Relaxed structures: MgCd2Zn3Te6

One point defect at a time was put into MgCd2Zn3Te6: Mg-on-Zn antisite (site 1 of 3); Zn vacancy (site 3 of 3); Cd vacancy (site 1 of 2). The perfect cell has 36 atoms. Its lattice was held, and the atoms relaxed.

A neutral Mg-on-Zn antisite (site 1 of 3) in MgCd2Zn3Te6 (Cm), 36-atom cell, relaxed in r2SCAN:
36
Lattice="7.4564 -6.6981 -0.0072 7.4564 6.6981 -0.0072 -5.434 0 11.3937" pbc="T T T"
Cd 7.425 -2.232 0.019
Cd 14.882 -0.001 0.011
Cd 7.428 2.233 0.013
Te 4.641 -2.238 0.495
Te 12.097 0.005 0.488
Te 4.649 2.233 0.49
Zn 11.534 -2.223 1.87
Zn 4.078 -0.01 1.877
Zn 11.507 2.233 1.896
Te 8.938 -2.249 2.377
Te 1.482 0.016 2.384
Te 8.91 2.233 2.39
Mg 8.084 -4.465 3.768
Mg 0.68 -2.21 3.772
Mg 8.136 -0.023 3.765
Te 5.386 -0.091 4.221
Te 5.386 4.556 4.221
Te 5.336 -4.465 4.271
Zn 4.746 -6.674 5.679
Zn 4.746 -2.256 5.679
Mg 4.757 2.233 5.676
Te 2.136 -2.232 6.105
Te 9.593 -0.001 6.098
Te 2.034 2.233 6.122
Cd 1.346 -4.465 7.595
Cd 8.745 -2.213 7.59
Cd 1.289 -0.019 7.597
Te 5.971 -2.227 8.085
Te -1.485 -0.006 8.092
Te 6.041 2.233 8.174
Zn -2.039 -2.225 9.517
Zn 5.417 -0.008 9.51
Zn -2.028 2.233 9.496
Te 2.811 -0.001 9.942
Te 2.811 4.466 9.942
Te 2.832 -4.465 9.955

A neutral Mg-on-Zn antisite (site 1 of 3) in MgCd2Zn3Te6 (Cm), 36-atom cell, relaxed in PBEsol:
36
Lattice="7.3982 -6.6461 -0.0066 7.3982 6.6461 -0.0066 -5.3908 0 11.2883" pbc="T T T"
Cd 7.369 -2.215 0.015
Cd 14.767 0 0.008
Cd 7.373 2.215 0.009
Te 4.612 -2.222 0.489
Te 12.011 0.006 0.482
Te 4.622 2.215 0.484
Zn 4.056 -0.01 1.851
Zn 11.425 2.215 1.872
Zn 4.056 4.44 1.851
Te 8.879 -2.233 2.343
Te 1.481 0.018 2.349
Te 8.848 2.215 2.357
Mg 8.006 -4.431 3.73
Mg 0.668 -2.191 3.736
Mg 8.066 -0.024 3.73
Te 5.274 -4.431 4.238
Te 5.33 -0.102 4.181
Te 5.33 4.533 4.181
Zn 4.706 -6.62 5.637
Zn 4.706 -2.241 5.637
Mg 4.723 2.215 5.626
Te 2.118 -2.215 6.061
Te 9.517 -0.001 6.055
Te 2.009 2.215 6.076
Cd 8.673 -2.196 7.524
Cd 1.275 -0.02 7.53
Cd 8.731 2.215 7.522
Te 5.926 -2.209 8.014
Te -1.473 -0.006 8.021
Te 6 2.215 8.111
Zn -2.02 -2.206 9.431
Zn 5.378 -0.009 9.424
Zn -2.007 2.215 9.409
Te 2.813 -4.431 9.863
Te 2.79 -0.001 9.85
Te 2.79 4.432 9.85

A neutral Zn vacancy (site 3 of 3) in MgCd2Zn3Te6 (Cm), 36-atom cell, relaxed in r2SCAN:
35
Lattice="7.4564 -6.6981 -0.0072 7.4564 6.6981 -0.0072 -5.434 0 11.3937" pbc="T T T"
Cd 7.37 -2.262 0.023
Cd 7.37 2.262 0.023
Cd 0.012 0 0.16
Te 4.621 -2.252 0.49
Te 12.106 0 0.487
Te 4.621 2.252 0.49
Zn 4.053 -4.44 1.879
Zn 4.053 4.44 1.879
Te 8.901 -2.237 2.391
Te 1.695 0 2.365
Te 8.901 2.237 2.391
Mg 0.656 -2.147 3.723
Mg 0.656 2.147 3.723
Mg 8.037 0 3.781
Te 5.346 -4.46 4.272
Te 5.311 0 4.295
Te 5.346 4.46 4.272
Zn 4.756 -2.189 5.663
Zn -2.693 0 5.674
Zn 4.756 2.189 5.663
Te 2.128 -2.24 6.095
Te 9.595 0 6.091
Te 2.128 2.24 6.095
Cd 8.763 -2.228 7.58
Cd 1.327 0 7.587
Cd 8.763 2.228 7.58
Te 5.984 -2.226 8.08
Te -1.465 0 8.09
Te 5.984 2.226 8.08
Zn -2.006 -2.247 9.53
Zn 5.42 0 9.491
Zn -2.006 2.247 9.53
Te 2.823 -4.497 9.944
Te 2.823 4.497 9.944
Te 2.812 0 9.968

A neutral Zn vacancy (site 3 of 3) in MgCd2Zn3Te6 (Cm), 36-atom cell, relaxed in PBEsol:
35
Lattice="7.3982 -6.6461 -0.0066 7.3982 6.6461 -0.0066 -5.3908 0 11.2883" pbc="T T T"
Cd 7.293 -2.246 0.026
Cd 7.293 2.246 0.026
Cd 0.03 0 0.17
Te 4.57 -2.178 0.524
Te 12.032 0 0.487
Te 4.57 2.178 0.524
Zn 4.036 -4.399 1.841
Zn 4.036 4.399 1.841
Te 1.783 0 2.311
Te 8.842 -2.22 2.359
Te 8.842 2.22 2.359
Mg 0.648 -2.104 3.667
Mg 7.931 0 3.74
Mg 0.648 2.104 3.667
Te 5.293 -4.426 4.232
Te 5.201 0 4.203
Te 5.293 4.426 4.232
Zn 4.723 -2.166 5.611
Zn -2.675 0 5.625
Zn 4.723 2.166 5.611
Te 2.111 -2.224 6.043
Te 9.513 0 6.036
Te 2.111 2.224 6.043
Cd 8.692 -2.21 7.516
Cd 1.314 0 7.523
Cd 8.692 2.21 7.516
Te 5.939 -2.211 8.008
Te -1.454 0 8.023
Te 5.939 2.211 8.008
Zn 5.386 0 9.408
Zn -1.98 -2.232 9.457
Zn -1.98 2.232 9.457
Te 2.802 -4.459 9.859
Te 2.791 0 9.886
Te 2.802 4.459 9.859

A neutral Cd vacancy (site 1 of 2) in MgCd2Zn3Te6 (Cm), 36-atom cell, spin-polarized, relaxed in r2SCAN:
35
Lattice="7.4564 -6.6981 -0.0072 7.4564 6.6981 -0.0072 -5.434 0 11.3937" pbc="T T T"
Te 12.272 0 0.447
Te 4.654 -2.244 0.486
Te 4.654 2.244 0.486
Zn 11.544 -2.153 1.829
Zn 11.544 2.153 1.829
Zn 3.991 0 1.887
Te 1.381 0 2.153
Te 8.929 -2.23 2.37
Te 8.929 2.23 2.37
Mg 0.675 -2.175 3.714
Mg 0.675 2.175 3.714
Mg 8.085 0 3.765
Te 5.361 -4.471 4.261
Te 5.316 0 4.277
Te 5.361 4.471 4.261
Zn 4.752 -2.252 5.684
Zn -2.705 0 5.685
Zn 4.752 2.252 5.684
Te 2.128 -2.254 6.112
Te 9.577 0 6.113
Te 2.128 2.254 6.112
Cd 1.334 0 7.587
Cd 1.354 -4.478 7.697
Cd 1.354 4.478 7.697
Te 5.978 -2.235 8.099
Te -1.46 0 8.087
Te 5.978 2.235 8.099
Zn 5.342 -4.474 9.507
Zn 5.342 4.474 9.507
Zn 5.457 0 9.577
Te 2.817 0 9.969
Te 2.784 -4.73 10.095
Te 2.784 4.73 10.095
Cd 2.015 -2.339 11.362
Cd 2.015 2.339 11.362

A neutral Cd vacancy (site 1 of 2) in MgCd2Zn3Te6 (Cm), 36-atom cell, spin-polarized, relaxed in PBEsol (doubtful):
35
Lattice="7.3982 -6.6461 -0.0066 7.3982 6.6461 -0.0066 -5.3908 0 11.2883" pbc="T T T"
Te 12.252 0 0.428
Te 4.626 -2.229 0.48
Te 4.626 2.229 0.48
Zn 11.471 -2.121 1.797
Zn 11.471 2.121 1.797
Zn 3.948 0 1.863
Te 1.342 0 2.019
Te 8.876 -2.217 2.336
Te 8.876 2.217 2.336
Mg 0.675 -2.132 3.663
Mg 7.998 0 3.728
Mg 0.675 2.132 3.663
Te 5.31 -4.439 4.222
Te 5.24 0 4.24
Te 5.31 4.439 4.222
Zn 4.714 -2.239 5.642
Zn -2.686 0 5.639
Zn 4.714 2.239 5.642
Te 2.109 -2.243 6.07
Te 9.498 0 6.072
Te 2.109 2.243 6.07
Cd 1.323 0 7.525
Cd 1.337 -4.443 7.646
Cd 1.337 4.443 7.646
Te 5.928 -2.218 8.036
Te -1.447 0 8.016
Te 5.928 2.218 8.036
Zn 5.294 -4.442 9.426
Zn 5.294 4.442 9.426
Zn 5.42 0 9.514
Te 2.797 0 9.883
Te 2.754 -4.74 10.031
Te 2.754 4.74 10.031
Cd 2.004 -2.332 11.25
Cd 2.004 2.332 11.25
